Relaxed structures: BaSe

In BaSe, every Ba atom was replaced by Mg, Sr or Pb. Each began in the structure of BaSe, and the atoms and the lattice relaxed within its symmetry.

PbSe (Fm-3m), held on the lattice of BaSe, relaxed in PBE (GPAW):
{"group": "Fm-3m", "cell": {"a": 6.676}, "sites": [["Pb", "4a", 0, 0, 0], ["Se", "4b", 0, 0, 0.5]]}
